Relaxed structures: Li4CuFeCl8

In Li4CuFeCl8, one Li atom in 8 (site 2 of 2) was replaced by Zn or Pb. All runs used one cell of 28 atoms, in which the atoms and the lattice relaxed.

Zn substituting for Li (site 2 of 2) in Li4CuFeCl8 (C2/m), 1 in 8, spin-polarized, relaxed in PBEsol:
28
Lattice="-5.6234 2.4976 0.0619 5.6264 7.5002 -0.0681 -0.9825 -2.4938 -9.1598" pbc="T T T"
Fe -0.974 0.046 -9.156
Fe -1.012 4.963 -9.101
Cl -4.419 2.486 -8.06
Cl 1.207 5.018 -8.124
Li 1.282 2.484 -7.942
Li -4.217 0.021 -7.824
Cl -1.955 -0.003 -6.992
Cl -1.998 5.015 -7.008
Li 0.251 0.007 -5.792
Cl 0.293 7.512 -5.661
Cl 0.317 2.495 -5.629
Li 0.103 5 -5.62
Cu -3.254 0.005 -4.664
Cl -3.276 2.47 -4.552
Cl 2.311 5.037 -4.642
Cu -3.3 4.999 -4.545
Li -1.147 7.479 -3.593
Li -1.079 2.528 -3.523
Cl -1.304 5.014 -3.497
Cl -1.322 -0.008 -3.427
Cl 0.997 2.497 -2.124
Cl 1.1 7.499 -2.073
Li -2.323 4.996 -1.19
Zn 3.319 7.502 -1.244
Cl 3.459 5.045 -1.147
Cl -2.205 2.452 -1.033
Cl 5.458 7.494 -0.153
Cl -0.024 5.002 -0.008
